Relaxed structures: BaAuZnGa2

In BaAuZnGa2, every Au atom was replaced by Cu, Ag or Pt. Each began in the structure of BaAuZnGa2, and the atoms and the lattice relaxed within its symmetry.

BaAuZnGa2 (I-4m2), relaxed in r2SCAN (our DFT code):
{"group": "I-4m2", "cell": {"a": 4.608, "c": 10.584}, "sites": [["Au", "2d", 0, 0.5, 0.75], ["Ba", "2a", 0, 0, 0], ["Ga", "4e", 0, 0, 0.373], ["Zn", "2c", 0, 0.5, 0.25]]}

BaAuZnGa2 (I-4m2), relaxed in PBEsol (our DFT code):
{"group": "I-4m2", "cell": {"a": 4.555, "c": 10.491}, "sites": [["Au", "2d", 0, 0.5, 0.75], ["Ba", "2a", 0, 0, 0], ["Ga", "4e", 0, 0, 0.3741], ["Zn", "2c", 0, 0.5, 0.25]]}

BaAuZnGa2 (I-4m2), relaxed in LDA (GPAW):
{"group": "I-4m2", "cell": {"a": 4.51, "c": 10.43}, "sites": [["Au", "2d", 0, 0.5, 0.75], ["Ba", "2a", 0, 0, 0], ["Ga", "4e", 0, 0, 0.374], ["Zn", "2c", 0, 0.5, 0.25]]}

BaAuZnGa2 (I-4m2), relaxed in rMS-RPBEl (VASP):
{"group": "I-4m2", "cell": {"a": 4.6, "c": 10.712}, "sites": [["Au", "2d", 0, 0.5, 0.75], ["Ba", "2a", 0, 0, 0], ["Ga", "4e", 0, 0, 0.3718], ["Zn", "2c", 0, 0.5, 0.25]]}

BaAuZnGa2 (I-4m2), relaxed in r2SCAN+SOC (our DFT code):
{"group": "I-4m2", "cell": {"a": 4.586, "c": 10.642}, "sites": [["Au", "2d", 0, 0.5, 0.75], ["Ba", "2a", 0, 0, 0], ["Ga", "4e", 0, 0, 0.3724], ["Zn", "2c", 0, 0.5, 0.25]]}

BaAuZnGa2 (I-4m2), relaxed in HSE06 (our DFT code):
{"group": "I-4m2", "cell": {"a": 4.646, "c": 10.601}, "sites": [["Au", "2d", 0, 0.5, 0.75], ["Ba", "2a", 0, 0, 0], ["Ga", "4e", 0, 0, 0.3735], ["Zn", "2c", 0, 0.5, 0.25]]}

BaCuZnGa2 (I-4m2), relaxed in PBEsol (our DFT code):
{"group": "I-4m2", "cell": {"a": 4.466, "c": 10.279}, "sites": [["Ba", "2a", 0, 0, 0], ["Cu", "2d", 0, 0.5, 0.75], ["Ga", "4e", 0, 0, 0.3694], ["Zn", "2c", 0, 0.5, 0.25]]}

BaCuZnGa2 (I-4m2), relaxed in LDA (GPAW):
{"group": "I-4m2", "cell": {"a": 4.417, "c": 10.204}, "sites": [["Ba", "2a", 0, 0, 0], ["Cu", "2d", 0, 0.5, 0.75], ["Ga", "4e", 0, 0, 0.3686], ["Zn", "2c", 0, 0.5, 0.25]]}

BaCuZnGa2 (I-4m2), relaxed in rMS-RPBEl (VASP):
{"group": "I-4m2", "cell": {"a": 4.521, "c": 10.576}, "sites": [["Ba", "2a", 0, 0, 0], ["Cu", "2d", 0, 0.5, 0.75], ["Ga", "4e", 0, 0, 0.3669], ["Zn", "2c", 0, 0.5, 0.25]]}

BaCuZnGa2 (I-4m2), relaxed in r2SCAN+SOC (our DFT code):
{"group": "I-4m2", "cell": {"a": 4.5, "c": 10.489}, "sites": [["Ba", "2a", 0, 0, 0], ["Cu", "2d", 0, 0.5, 0.75], ["Ga", "4e", 0, 0, 0.3674], ["Zn", "2c", 0, 0.5, 0.25]]}

BaCuZnGa2 (I-4m2), relaxed in HSE06 (our DFT code):
{"group": "I-4m2", "cell": {"a": 4.586, "c": 10.371}, "sites": [["Ba", "2a", 0, 0, 0], ["Cu", "2d", 0, 0.5, 0.75], ["Ga", "4e", 0, 0, 0.3708], ["Zn", "2c", 0, 0.5, 0.25]]}

BaAgZnGa2 (I-4m2), relaxed in PBEsol (our DFT code):
{"group": "I-4m2", "cell": {"a": 4.602, "c": 10.345}, "sites": [["Ag", "2d", 0, 0.5, 0.75], ["Ba", "2a", 0, 0, 0], ["Ga", "4e", 0, 0, 0.3755], ["Zn", "2c", 0, 0.5, 0.25]]}

BaAgZnGa2 (I-4m2), relaxed in LDA (GPAW):
{"group": "I-4m2", "cell": {"a": 4.537, "c": 10.29}, "sites": [["Ag", "2d", 0, 0.5, 0.75], ["Ba", "2a", 0, 0, 0], ["Ga", "4e", 0, 0, 0.3745], ["Zn", "2c", 0, 0.5, 0.25]]}

BaAgZnGa2 (I-4m2), relaxed in rMS-RPBEl (VASP):
{"group": "I-4m2", "cell": {"a": 4.669, "c": 10.54}, "sites": [["Ag", "2d", 0, 0.5, 0.75], ["Ba", "2a", 0, 0, 0], ["Ga", "4e", 0, 0, 0.3761], ["Zn", "2c", 0, 0.5, 0.25]]}

BaAgZnGa2 (I-4m2), relaxed in r2SCAN+SOC (our DFT code):
{"group": "I-4m2", "cell": {"a": 4.667, "c": 10.406}, "sites": [["Ag", "2d", 0, 0.5, 0.75], ["Ba", "2a", 0, 0, 0], ["Ga", "4e", 0, 0, 0.3754], ["Zn", "2c", 0, 0.5, 0.25]]}

BaAgZnGa2 (I-4m2), relaxed in HSE06 (our DFT code):
{"group": "I-4m2", "cell": {"a": 4.7, "c": 10.511}, "sites": [["Ag", "2d", 0, 0.5, 0.75], ["Ba", "2a", 0, 0, 0], ["Ga", "4e", 0, 0, 0.3762], ["Zn", "2c", 0, 0.5, 0.25]]}

BaPtZnGa2 (I-4m2), unstable to distortion according to a learned potential, relaxed in PBEsol (our DFT code):
{"group": "I-4m2", "cell": {"a": 4.504, "c": 10.391}, "sites": [["Ba", "2a", 0, 0, 0], ["Ga", "4e", 0, 0, 0.3652], ["Pt", "2d", 0, 0.5, 0.75], ["Zn", "2c", 0, 0.5, 0.25]]}

BaPtZnGa2 (I-4m2), unstable to distortion according to a learned potential, relaxed in LDA (GPAW):
{"group": "I-4m2", "cell": {"a": 4.456, "c": 10.344}, "sites": [["Ba", "2a", 0, 0, 0], ["Ga", "4e", 0, 0, 0.365], ["Pt", "2d", 0, 0.5, 0.75], ["Zn", "2c", 0, 0.5, 0.25]]}

BaPtZnGa2 (I-4m2), unstable to distortion according to a learned potential, relaxed in rMS-RPBEl (VASP):
{"group": "I-4m2", "cell": {"a": 4.531, "c": 10.756}, "sites": [["Ba", "2a", 0, 0, 0], ["Ga", "4e", 0, 0, 0.3615], ["Pt", "2d", 0, 0.5, 0.75], ["Zn", "2c", 0, 0.5, 0.25]]}

BaPtZnGa2 (I-4m2), unstable to distortion according to a learned potential, relaxed in r2SCAN+SOC (our DFT code):
{"group": "I-4m2", "cell": {"a": 4.521, "c": 10.696}, "sites": [["Ba", "2a", 0, 0, 0], ["Ga", "4e", 0, 0, 0.3609], ["Pt", "2d", 0, 0.5, 0.75], ["Zn", "2c", 0, 0.5, 0.25]]}

BaPtZnGa2 (I-4m2), unstable to distortion according to a learned potential, relaxed in HSE06 (our DFT code):
{"group": "I-4m2", "cell": {"a": 4.611, "c": 10.383}, "sites": [["Ba", "2a", 0, 0, 0], ["Ga", "4e", 0, 0, 0.3612], ["Pt", "2d", 0, 0.5, 0.75], ["Zn", "2c", 0, 0.5, 0.25]]}

BaCuZnGa2 (I-4m2), held on the lattice of BaAuZnGa2, relaxed in r2SCAN (our DFT code):
{"group": "I-4m2", "cell": {"a": 4.608, "c": 10.589}, "sites": [["Ba", "2a", 0, 0, 0], ["Cu", "2d", 0, 0.5, 0.75], ["Ga", "4e", 0, 0, 0.3653], ["Zn", "2c", 0, 0.5, 0.25]]}

BaCuZnGa2 (I-4m2), held on the lattice of BaAuZnGa2, relaxed in PBEsol (our DFT code):
{"group": "I-4m2", "cell": {"a": 4.555, "c": 10.491}, "sites": [["Ba", "2a", 0, 0, 0], ["Cu", "2d", 0, 0.5, 0.75], ["Ga", "4e", 0, 0, 0.3673], ["Zn", "2c", 0, 0.5, 0.25]]}

BaCuZnGa2 (I-4m2), held on the lattice of BaAuZnGa2, relaxed in LDA (GPAW):
{"group": "I-4m2", "cell": {"a": 4.51, "c": 10.431}, "sites": [["Ba", "2a", 0, 0, 0], ["Cu", "2d", 0, 0.5, 0.75], ["Ga", "4e", 0, 0, 0.366], ["Zn", "2c", 0, 0.5, 0.25]]}

BaCuZnGa2 (I-4m2), held on the lattice of BaAuZnGa2, relaxed in rMS-RPBEl (VASP):
{"group": "I-4m2", "cell": {"a": 4.601, "c": 10.718}, "sites": [["Ba", "2a", 0, 0, 0], ["Cu", "2d", 0, 0.5, 0.75], ["Ga", "4e", 0, 0, 0.3665], ["Zn", "2c", 0, 0.5, 0.25]]}

BaCuZnGa2 (I-4m2), held on the lattice of BaAuZnGa2, relaxed in r2SCAN+SOC (our DFT code):
{"group": "I-4m2", "cell": {"a": 4.587, "c": 10.639}, "sites": [["Ba", "2a", 0, 0, 0], ["Cu", "2d", 0, 0.5, 0.75], ["Ga", "4e", 0, 0, 0.365], ["Zn", "2c", 0, 0.5, 0.25]]}

BaCuZnGa2 (I-4m2), held on the lattice of BaAuZnGa2, relaxed in HSE06 (our DFT code):
{"group": "I-4m2", "cell": {"a": 4.645, "c": 10.602}, "sites": [["Ba", "2a", 0, 0, 0], ["Cu", "2d", 0, 0.5, 0.75], ["Ga", "4e", 0, 0, 0.3694], ["Zn", "2c", 0, 0.5, 0.25]]}
